Relaxed structures: MnVB6

In MnVB6, every Mn atom was replaced by Ti or Nb. Each began in the structure of MnVB6, and the atoms and the lattice relaxed within its symmetry.

MnVB6 (Cm), spin-polarized, relaxed in SOGGA (VASP):
{"group": "Cm", "cell": {"a": 7.374, "b": 2.96, "c": 5.785, "beta": 111.58}, "sites": [["B", "2a", 0.0331, 0.5, 0.8716], ["B", "2a", 0.0584, 0, 0.7183], ["B", "2a", 0.1961, 0, 0.533], ["B", "2a", 0.3063, 0.5, 0.4714], ["B", "2a", 0.4451, 0.5, 0.2882], ["B", "2a", 0.4643, 0, 0.1274], ["Mn", "2a", 0.3074, 0.5, 0.8257], ["V", "2a", 0.1894, 0, 0.1644]]}

TiVB6 (Cm), relaxed in PBEsol (our DFT code):
{"group": "Cm", "cell": {"a": 7.742, "b": 2.979, "c": 5.891, "beta": 110.75}, "sites": [["B", "2a", 0.0365, 0.5, 0.8755], ["B", "2a", 0.0566, 0, 0.7191], ["B", "2a", 0.1887, 0, 0.5212], ["B", "2a", 0.3094, 0.5, 0.4729], ["B", "2a", 0.4422, 0.5, 0.2791], ["B", "2a", 0.4653, 0, 0.126], ["Ti", "2a", 0.3084, 0.5, 0.841], ["V", "2a", 0.193, 0, 0.1653]]}

TiVB6 (Cm), relaxed in SOGGA (VASP):
{"group": "Cm", "cell": {"a": 7.735, "b": 2.977, "c": 5.883, "beta": 111.04}, "sites": [["B", "2a", 0.0357, 0.5, 0.8745], ["B", "2a", 0.0563, 0, 0.7181], ["B", "2a", 0.1891, 0, 0.5215], ["B", "2a", 0.309, 0.5, 0.4727], ["B", "2a", 0.4424, 0.5, 0.2801], ["B", "2a", 0.4661, 0, 0.127], ["Ti", "2a", 0.3083, 0.5, 0.8414], ["V", "2a", 0.1931, 0, 0.1647]]}

TiVB6 (Cm), relaxed in HSE06 (our DFT code):
{"group": "Cm", "cell": {"a": 7.74, "b": 2.983, "c": 5.883, "beta": 110.56}, "sites": [["B", "2a", 0.0374, 0.5, 0.8768], ["B", "2a", 0.0568, 0, 0.7198], ["B", "2a", 0.1882, 0, 0.5204], ["B", "2a", 0.3094, 0.5, 0.4729], ["B", "2a", 0.4417, 0.5, 0.2785], ["B", "2a", 0.4645, 0, 0.1247], ["Ti", "2a", 0.3086, 0.5, 0.8416], ["V", "2a", 0.1933, 0, 0.1653]]}

NbVB6 (Cm), relaxed in PBEsol (our DFT code):
{"group": "Cm", "cell": {"a": 7.838, "b": 2.989, "c": 6.028, "beta": 109.99}, "sites": [["B", "2a", 0.0396, 0.5, 0.8815], ["B", "2a", 0.0482, 0, 0.7021], ["B", "2a", 0.186, 0, 0.5169], ["B", "2a", 0.3066, 0.5, 0.4666], ["B", "2a", 0.4478, 0.5, 0.2897], ["B", "2a", 0.4695, 0, 0.1352], ["Nb", "2a", 0.3092, 0.5, 0.8373], ["V", "2a", 0.1931, 0, 0.1707]]}

NbVB6 (Cm), relaxed in SOGGA (VASP):
{"group": "Cm", "cell": {"a": 7.832, "b": 2.985, "c": 6.017, "beta": 110.26}, "sites": [["B", "2a", 0.0393, 0.5, 0.8809], ["B", "2a", 0.0479, 0, 0.7015], ["B", "2a", 0.1864, 0, 0.5171], ["B", "2a", 0.3061, 0.5, 0.4664], ["B", "2a", 0.4478, 0.5, 0.2904], ["B", "2a", 0.4702, 0, 0.1359], ["Nb", "2a", 0.3091, 0.5, 0.8376], ["V", "2a", 0.1933, 0, 0.1701]]}

NbVB6 (Cm), relaxed in HSE06 (our DFT code):
{"group": "Cm", "cell": {"a": 7.829, "b": 2.991, "c": 6.024, "beta": 109.73}, "sites": [["B", "2a", 0.04, 0.5, 0.882], ["B", "2a", 0.0481, 0, 0.7021], ["B", "2a", 0.1863, 0, 0.5169], ["B", "2a", 0.3063, 0.5, 0.4662], ["B", "2a", 0.4477, 0.5, 0.2896], ["B", "2a", 0.4693, 0, 0.1346], ["Nb", "2a", 0.3095, 0.5, 0.8371], ["V", "2a", 0.1926, 0, 0.1715]]}

NbVB6 (Cm), held on the lattice of MnVB6, relaxed in r2SCAN (our DFT code):
{"group": "Cm", "cell": {"a": 7.446, "b": 2.957, "c": 5.843, "beta": 110.6}, "sites": [["B", "2a", 0.0378, 0.5, 0.8801], ["B", "2a", 0.0472, 0, 0.6979], ["B", "2a", 0.1874, 0, 0.5175], ["B", "2a", 0.3046, 0.5, 0.4652], ["B", "2a", 0.4471, 0.5, 0.291], ["B", "2a", 0.4723, 0, 0.1396], ["Nb", "2a", 0.3089, 0.5, 0.8385], ["V", "2a", 0.1946, 0, 0.1701]]}

NbVB6 (Cm), held on the lattice of MnVB6, relaxed in PBEsol (our DFT code):
{"group": "Cm", "cell": {"a": 7.38, "b": 2.961, "c": 5.798, "beta": 111.25}, "sites": [["B", "2a", 0.0365, 0.5, 0.8788], ["B", "2a", 0.0474, 0, 0.6978], ["B", "2a", 0.1887, 0, 0.5185], ["B", "2a", 0.3031, 0.5, 0.464], ["B", "2a", 0.4467, 0.5, 0.2911], ["B", "2a", 0.474, 0, 0.1416], ["Nb", "2a", 0.3085, 0.5, 0.839], ["V", "2a", 0.1952, 0, 0.1692]]}

NbVB6 (Cm), held on the lattice of MnVB6, relaxed in SOGGA (VASP):
{"group": "Cm", "cell": {"a": 7.374, "b": 2.96, "c": 5.785, "beta": 111.57}, "sites": [["B", "2a", 0.0359, 0.5, 0.8778], ["B", "2a", 0.0473, 0, 0.6977], ["B", "2a", 0.1894, 0, 0.5191], ["B", "2a", 0.302, 0.5, 0.4634], ["B", "2a", 0.4466, 0.5, 0.2916], ["B", "2a", 0.4749, 0, 0.1427], ["Nb", "2a", 0.3084, 0.5, 0.8393], ["V", "2a", 0.1955, 0, 0.1685]]}

NbVB6 (Cm), held on the lattice of MnVB6, relaxed in HSE06 (our DFT code):
{"group": "Cm", "cell": {"a": 7.523, "b": 2.949, "c": 5.836, "beta": 110.64}, "sites": [["B", "2a", 0.0381, 0.5, 0.88], ["B", "2a", 0.0467, 0, 0.6972], ["B", "2a", 0.1877, 0, 0.5176], ["B", "2a", 0.3042, 0.5, 0.4649], ["B", "2a", 0.4477, 0.5, 0.2925], ["B", "2a", 0.4725, 0, 0.1393], ["Nb", "2a", 0.3089, 0.5, 0.8386], ["V", "2a", 0.1943, 0, 0.1699]]}
